Relaxed structures: Sr3SiO

In Sr3SiO, one O atom in 8 was replaced by P or S. All runs used one cell of 40 atoms, in which the atoms and the lattice relaxed.

Sr3SiO (Pnma), relaxed in r2SCAN:
{"group": "Pnma", "cell": {"a": 7.144, "b": 10.09, "c": 7.123}, "sites": [["O", "4a", 0, 0, 0], ["Si", "4c", 0.0241, 0.25, 0.4948], ["Sr", "4c", 0.0092, 0.75, 0.059], ["Sr", "8d", 0.2198, 0.5307, 0.7195]]}

Sr3SiO (Pnma), relaxed in r2SCAN+D4:
{"group": "Pnma", "cell": {"a": 7.122, "b": 10.065, "c": 7.107}, "sites": [["O", "4a", 0, 0, 0], ["Si", "4c", 0.0233, 0.25, 0.495], ["Sr", "4c", 0.0088, 0.75, 0.0586], ["Sr", "8d", 0.2203, 0.5305, 0.72]]}

Sr3SiO (Pnma), relaxed in r2SCANh:
{"group": "Pnma", "cell": {"a": 7.122, "b": 10.076, "c": 7.122}, "sites": [["O", "4a", 0, 0, 0], ["Si", "4c", 0.019, 0.75, 0.4959], ["Sr", "4c", 0.0071, 0.25, 0.0559], ["Sr", "8d", 0.2233, 0.029, 0.7231]]}

P substituting for O in Sr3SiO (Pnma), 1 in 8, relaxed in r2SCAN:
40
Lattice="-7.2742 0.0164 -7.2263 7.2563 -0.0084 -7.2081 0.0173 -10.2393 0.0057" pbc="T T T"
Sr 0.152 -2.401 -13.732
Sr -1.67 -9.804 -12.452
Sr -1.585 -5.632 -12.173
Si 0.238 -7.788 -10.725
Si -0.209 -2.513 -10.598
Sr -3.88 -7.679 -10.392
Sr 3.651 -7.705 -10.342
Sr 1.496 -4.872 -9.309
Sr 1.631 -0.248 -9.179
Sr -1.964 -0.172 -8.862
Sr 4.988 -4.639 -8.769
Sr 5.234 -0.449 -8.832
Sr -2.102 -4.871 -8.707
Sr 0.003 -7.69 -7.495
Si -3.727 -2.464 -7.265
Si -3.325 -7.76 -7.197
Si 3.726 -7.767 -7.164
O 0 -5.116 -7.214
Si 3.324 -2.471 -7.231
O -0.009 0.004 -7.217
Sr -0.004 -2.541 -6.934
Sr -4.989 -5.592 -5.659
Sr 2.102 -5.361 -5.721
Sr 1.964 -10.059 -5.567
Sr -5.235 -9.782 -5.596
Sr -1.631 -9.983 -5.249
Sr -1.496 -5.359 -5.12
Sr -3.651 -2.526 -4.086
Sr 3.879 -2.552 -4.037
Si 0.208 -7.718 -3.831
Si -0.239 -2.443 -3.704
O -3.628 -5.111 -3.61
O 3.637 -5.124 -3.601
O -3.637 0.008 -3.613
O 3.628 -0.004 -3.604
Sr 1.584 -4.599 -2.256
Sr 1.669 -0.427 -1.976
Sr -0.153 -7.83 -0.697
P 0.009 -5.12 0.003
O 0 0 0

P substituting for O in Sr3SiO (Pnma), 1 in 8, relaxed in PBEsol:
40
Lattice="-7.2078 0.0178 -7.1419 7.1868 -0.0108 -7.1206 0.02 -10.1401 0.005" pbc="T T T"
Sr 0.152 -2.377 -13.558
Sr -1.644 -9.703 -12.294
Sr -1.565 -5.59 -12.018
Si 0.259 -7.718 -10.607
Si -0.227 -2.491 -10.459
Sr -3.846 -7.603 -10.258
Sr 3.607 -7.633 -10.213
Sr 1.477 -4.817 -9.206
Sr 1.606 -0.257 -9.082
Sr 4.932 -4.595 -8.655
Sr 5.175 -0.449 -8.714
Sr -1.959 -0.179 -8.747
Sr -2.09 -4.812 -8.597
Sr 0.002 -7.614 -7.419
Si -3.709 -2.44 -7.187
Si 3.271 -2.45 -7.154
Si -3.271 -7.683 -7.103
Si 3.708 -7.693 -7.071
O 0 -5.067 -7.129
O -0.01 0.003 -7.131
Sr -0.003 -2.519 -6.839
Sr 2.089 -5.321 -5.661
Sr -4.933 -5.538 -5.603
Sr 1.958 -9.954 -5.51
Sr -5.176 -9.684 -5.543
Sr -1.606 -9.876 -5.176
Sr -1.478 -5.316 -5.051
Sr -3.608 -2.5 -4.044
Sr 3.845 -2.53 -3.999
Si 0.226 -7.642 -3.799
Si -0.26 -2.415 -3.65
O -3.594 -5.061 -3.568
O 3.603 -5.075 -3.558
O -3.604 0.009 -3.571
O 3.593 -0.005 -3.56
Sr 1.564 -4.543 -2.24
Sr 1.643 -0.43 -1.963
Sr -0.153 -7.756 -0.7
P 0.01 -5.07 0.002
O 0 0 0

P substituting for O in Sr3SiO (Pnma), 1 in 8, relaxed in HSE06:
40
Lattice="-7.2669 0.0157 -7.2261 7.2458 -0.0093 -7.2046 0.0174 -10.237 0.0046" pbc="T T T"
Sr 0.134 -2.403 -13.737
Sr -1.679 -9.801 -12.456
Sr -1.587 -5.628 -12.173
Si 0.222 -7.787 -10.715
Si -0.199 -2.505 -10.599
Sr -3.88 -7.681 -10.396
Sr 3.659 -7.706 -10.35
Sr 1.489 -4.885 -9.307
Sr 1.633 -0.239 -9.168
Sr -1.956 -0.166 -8.865
Sr 4.982 -4.646 -8.767
Sr 5.232 -0.447 -8.838
Sr -2.101 -4.881 -8.704
Sr 0.004 -7.692 -7.482
Si -3.71 -2.463 -7.258
Si -3.33 -7.763 -7.196
Si 3.707 -7.767 -7.169
O -0.002 -5.115 -7.213
Si 3.326 -2.468 -7.23
O -0.011 0.003 -7.215
Sr -0.008 -2.539 -6.945
Sr -4.985 -5.584 -5.66
Sr 2.097 -5.349 -5.722
Sr 1.952 -10.065 -5.561
Sr -5.236 -9.784 -5.588
Sr -1.637 -9.991 -5.258
Sr -1.492 -5.346 -5.119
Sr -3.663 -2.524 -4.076
Sr 3.877 -2.549 -4.03
Si 0.195 -7.726 -3.827
Si -0.225 -2.443 -3.711
O -3.625 -5.111 -3.611
O 3.632 -5.123 -3.6
O -3.633 0.008 -3.613
O 3.623 -0.005 -3.602
Sr 1.584 -4.603 -2.253
Sr 1.675 -0.429 -1.97
Sr -0.138 -7.828 -0.689
P 0.009 -5.119 0.002
O 0 0 0

S substituting for O in Sr3SiO (Pnma), 1 in 8, relaxed in r2SCAN:
40
Lattice="-7.2874 0.0075 -7.1844 7.2836 -0.0028 -7.1806 0.0071 -10.2161 0.0033" pbc="T T T"
Sr 0.156 -2.376 -13.731
Sr -1.599 -9.781 -12.31
Sr -1.609 -5.579 -12.112
Si 0.299 -7.709 -10.762
Si -0.259 -2.53 -10.621
Sr -3.848 -7.681 -10.287
Sr 3.606 -7.692 -10.256
Sr 1.488 -4.791 -9.27
Sr 1.569 -0.316 -9.213
Sr 5.012 -4.654 -8.765
Sr 5.188 -0.443 -8.745
Sr -2.049 -0.284 -8.735
Sr -2.114 -4.786 -8.647
Sr -0.061 -7.672 -7.577
Si -3.858 -2.507 -7.252
O 0.002 -5.106 -7.181
Si 3.328 -2.514 -7.227
O -0.002 0.002 -7.182
Si -3.325 -7.698 -7.135
Si 3.862 -7.704 -7.11
Sr 0.064 -2.539 -6.785
Sr 2.117 -5.426 -5.715
Sr 2.052 -9.927 -5.626
Sr -5.185 -9.768 -5.617
Sr -5.008 -5.557 -5.597
Sr -1.565 -9.895 -5.149
Sr -1.485 -5.42 -5.091
Sr -3.602 -2.519 -4.106
Sr 3.851 -2.531 -4.075
Si 0.262 -7.682 -3.741
O -3.64 -5.104 -3.591
O 3.645 -5.109 -3.589
Si -0.296 -2.503 -3.6
O -3.644 0.004 -3.592
O 3.642 -0.001 -3.59
Sr 1.612 -4.633 -2.249
Sr 1.603 -0.43 -2.051
Sr -0.152 -7.836 -0.63
S 0.004 -5.108 0.002
O 0 0 0

S substituting for O in Sr3SiO (Pnma), 1 in 8, relaxed in PBEsol:
40
Lattice="-7.2189 0.0078 -7.1001 7.214 -0.0044 -7.0952 0.0085 -10.1125 0.0024" pbc="T T T"
Sr 0.156 -2.354 -13.558
Sr -1.58 -9.676 -12.162
Sr -1.591 -5.532 -11.967
Si 0.309 -7.633 -10.642
Si -0.272 -2.506 -10.484
Sr -3.812 -7.602 -10.156
Sr 3.568 -7.615 -10.129
Sr 1.472 -4.737 -9.166
Sr 1.55 -0.321 -9.11
Sr 4.96 -4.605 -8.654
Sr 5.136 -0.445 -8.635
Sr -2.034 -0.287 -8.629
Sr -2.096 -4.732 -8.543
Sr -0.06 -7.594 -7.496
Si -3.834 -2.484 -7.174
Si 3.279 -2.489 -7.151
O 0.002 -5.055 -7.096
O -0.002 0.002 -7.098
Si -3.275 -7.62 -7.042
Si 3.838 -7.625 -7.019
Sr 0.063 -2.515 -6.697
Sr 2.099 -5.377 -5.65
Sr 2.038 -9.822 -5.564
Sr -5.133 -9.664 -5.558
Sr -4.957 -5.504 -5.538
Sr -1.547 -9.788 -5.083
Sr -1.468 -5.372 -5.027
Sr -3.564 -2.494 -4.064
Sr 3.816 -2.507 -4.037
Si 0.275 -7.603 -3.709
Si -0.306 -2.476 -3.551
O -3.609 0.004 -3.55
O -3.605 -5.052 -3.549
O 3.611 -5.058 -3.546
O 3.607 -0.002 -3.548
Sr 1.595 -4.577 -2.226
Sr 1.584 -0.433 -2.031
Sr -0.152 -7.755 -0.634
S 0.004 -5.056 0.001
O 0 0 0

S substituting for O in Sr3SiO (Pnma), 1 in 8, relaxed in r2SCAN+D4:
40
Lattice="-7.2633 0.0081 -7.1671 7.2597 -0.0039 -7.1635 0.0084 -10.1895 0.003" pbc="T T T"
Sr 0.152 -2.371 -13.699
Sr -1.596 -9.757 -12.285
Sr -1.604 -5.563 -12.085
Si 0.293 -7.69 -10.734
Si -0.252 -2.524 -10.595
Sr -3.831 -7.66 -10.265
Sr 3.601 -7.672 -10.235
Sr 1.486 -4.784 -9.247
Sr 1.568 -0.312 -9.187
Sr 4.997 -4.644 -8.745
Sr 5.176 -0.441 -8.727
Sr -2.038 -0.281 -8.719
Sr -2.105 -4.776 -8.628
Sr -0.058 -7.652 -7.554
O 0.002 -5.093 -7.164
Si -3.841 -2.501 -7.232
Si 3.324 -2.507 -7.208
O -0.002 0.002 -7.165
Si -3.319 -7.678 -7.12
Si 3.846 -7.684 -7.095
Sr 0.063 -2.534 -6.773
Sr 2.11 -5.41 -5.699
Sr 2.043 -9.905 -5.609
Sr -5.171 -9.744 -5.601
Sr -4.992 -5.541 -5.583
Sr -1.563 -9.874 -5.14
Sr -1.481 -5.402 -5.081
Sr -3.596 -2.513 -4.093
Sr 3.836 -2.525 -4.063
Si 0.257 -7.662 -3.732
O -3.627 -5.091 -3.582
O 3.634 -5.097 -3.58
Si -0.288 -2.496 -3.594
O -3.632 0.004 -3.584
O 3.63 -0.002 -3.582
Sr 1.608 -4.622 -2.243
Sr 1.601 -0.428 -2.042
Sr -0.147 -7.815 -0.629
S 0.004 -5.095 0.001
O 0 0 0

S substituting for O in Sr3SiO (Pnma), 1 in 8, relaxed in HSE06:
40
Lattice="-7.2736 0.0061 -7.1831 7.2695 -0.0023 -7.179 0.0058 -10.2075 0.0027" pbc="T T T"
Sr 0.145 -2.375 -13.739
Sr -1.606 -9.776 -12.315
Sr -1.613 -5.566 -12.117
Si 0.279 -7.702 -10.755
Si -0.247 -2.525 -10.623
Sr -3.837 -7.678 -10.291
Sr 3.608 -7.688 -10.262
Sr 1.487 -4.793 -9.263
Sr 1.572 -0.309 -9.202
Sr 5.008 -4.656 -8.771
Sr 5.185 -0.439 -8.752
Sr -2.036 -0.278 -8.741
Sr -2.105 -4.791 -8.648
Sr -0.056 -7.667 -7.567
O 0.001 -5.102 -7.18
Si -3.837 -2.505 -7.245
Si 3.332 -2.513 -7.227
O -0.002 0.002 -7.181
Si -3.33 -7.691 -7.133
Si 3.839 -7.699 -7.114
Sr 0.058 -2.537 -6.793
Sr 2.107 -5.413 -5.711
Sr 2.038 -9.926 -5.618
Sr -5.183 -9.765 -5.607
Sr -5.006 -5.547 -5.588
Sr -1.571 -9.895 -5.158
Sr -1.485 -5.41 -5.096
Sr -3.606 -2.516 -4.098
Sr 3.839 -2.526 -4.068
Si 0.249 -7.679 -3.737
O -3.634 -5.101 -3.59
O 3.638 -5.105 -3.588
Si -0.277 -2.502 -3.604
O -3.637 0.003 -3.592
O 3.635 -0.001 -3.59
Sr 1.615 -4.638 -2.242
Sr 1.608 -0.427 -2.045
Sr -0.144 -7.829 -0.621
S 0.003 -5.104 0.001
O 0 0 0

S substituting for O in Sr3SiO (Pnma), 1 in 8, relaxed in r2SCANh:
40
Lattice="-7.2613 0.008 -7.1874 7.2567 -0.0043 -7.1828 0.0086 -10.2054 0.0027" pbc="T T T"
Sr 0.137 -2.374 -13.748
Sr -1.613 -9.778 -12.335
Sr -1.614 -5.563 -12.128
Si 0.265 -7.703 -10.753
Si -0.229 -2.524 -10.629
Sr -3.827 -7.674 -10.307
Sr 3.614 -7.685 -10.278
Sr 1.493 -4.805 -9.262
Sr 1.583 -0.297 -9.194
Sr 5.004 -4.66 -8.781
Sr 5.189 -0.433 -8.768
Sr -2.021 -0.266 -8.76
Sr -2.095 -4.799 -8.661
Sr -0.05 -7.665 -7.556
O 0.002 -5.101 -7.184
Si -3.817 -2.502 -7.245
Si 3.344 -2.511 -7.225
O -0.002 0.002 -7.185
Si -3.34 -7.691 -7.143
Si 3.821 -7.699 -7.123
Sr 0.054 -2.537 -6.812
Sr 2.099 -5.402 -5.707
Sr 2.025 -9.935 -5.608
Sr -5.185 -9.769 -5.6
Sr -5 -5.542 -5.587
Sr -1.579 -9.905 -5.173
Sr -1.489 -5.396 -5.105
Sr -3.61 -2.516 -4.089
Sr 3.831 -2.528 -4.06
Si 0.233 -7.678 -3.738
O -3.626 -5.099 -3.592
O 3.633 -5.105 -3.59
Si -0.261 -2.499 -3.614
O -3.631 0.004 -3.594
O 3.628 -0.002 -3.591
Sr 1.618 -4.639 -2.239
Sr 1.617 -0.423 -2.032
Sr -0.133 -7.827 -0.619
S 0.004 -5.103 0.001
O 0 0 0
